LuY2FeCo8 (R3m)

This crystal was derived from LaY2Fe9 (R-3m) by replacing La by Lu, then replacing 88.9% of the Fe by Co in an ordered pattern.

The geometry is from r2SCAN (VASP, 500 eV cutoff) under symmetry constraints. Single-point runs followed with N12 (VASP). Values from PBEsol (VASP) and the machine-learned potential SevenNet-0 follow a separate relaxation.

Computing times, on virtual CPUs of a shared Intel Xeon server
Method | k-points | One run
r2SCAN (VASP) | 8×8×8 | 19 min on 16 CPUs
PBEsol (VASP) | 8×8×8 | 5 min on 16 CPUs
N12 (VASP) | 8×8×8 | 7.4 min on 8 CPUs
SevenNet-0 | n/a | under 1 s on 1 CPU
One run is the wall time to compute the 12-atom cell from scratch, at fixed geometry with those k-points, plus any analysis of its bands, orbitals and charges, which differs between methods.

r2SCAN tends to overstate a metal's moments. N12 is a nonseparable gradient functional of the Minnesota family, fitted to molecules and solids. The density of states is a broadened average over interpolated bands, and can be 20% or more from the value at the Fermi level itself. The spins were started parallel, and another order may lie lower.

Property | r2SCAN | PBEsol | SevenNet-0 | N12
Formation energy (eV/atom) | −0.147 | −0.174 | −0.206 | n/a
Spin moment per atom (μB) | 1.10 | 0.90 | n/a | 0.90
Volume per atom (Å³) | 14.55 | 13.72 | 14.41 | n/a
Bulk modulus (GPa) | n/a | n/a | 103 | n/a
Density of states within 0.4 eV of E_F (states/eV per atom) | 0.82 | 1.27 | n/a | 1.33

It has no band gap in r2SCAN, and the states at the Fermi level are mainly Co d.

At 0 K, SevenNet-0 finds no imaginary vibration in a supercell of 48 atoms. Its r2SCAN energy of mixing from LuY2Fe9 and LuY2Co9 in the R-3m structure is −26 meV/atom.

The crystal is trigonal, R3m (No. 160, hexagonal axes), with a = 5.056 Å, c = 23.658 Å. Its sites are Co 3a (0, 0, 0.5004), 3a (0, 0, 0.6694), 9b (0.0045, 0.5023, 0.0810), 9b (0.1699, 0.3397, 0.2520); Fe 3a (0, 0, 0.3316); Y 3a (0, 0, 0.1410), 3a (0, 0, 0.8586); Lu 3a (0, 0, 0.9998).